Relaxed structures: AlB3N4

In AlB3N4, every N atom was replaced by P or As. Each began in the structure of AlB3N4, and the atoms and the lattice relaxed within its symmetry.

AlB3P4 (Imm2), unstable to distortion according to a learned potential, relaxed in PBE+D3(BJ) (VASP):
{"group": "Imm2", "cell": {"a": 3.339, "b": 13.556, "c": 5.984}, "sites": [["Al", "2b", 0, 0.5, 0.9693], ["B", "2a", 0, 0, 0.9835], ["B", "4d", 0, 0.251, 0.6871], ["P", "2a", 0, 0, 0.6867], ["P", "2b", 0, 0.5, 0.6113], ["P", "4d", 0, 0.2478, 0.3542]]}

AlB3As4 (Imm2), unstable to distortion according to a learned potential, relaxed in PBE+D3(BJ) (VASP):
{"group": "Imm2", "cell": {"a": 3.514, "b": 14.02, "c": 6.274}, "sites": [["Al", "2b", 0, 0.5, 0.0276], ["As", "2a", 0, 0, 0.3151], ["As", "2b", 0, 0.5, 0.384], ["As", "4d", 0, 0.2459, 0.6474], ["B", "2a", 0, 0, 0.0158], ["B", "4d", 0, 0.251, 0.3147]]}
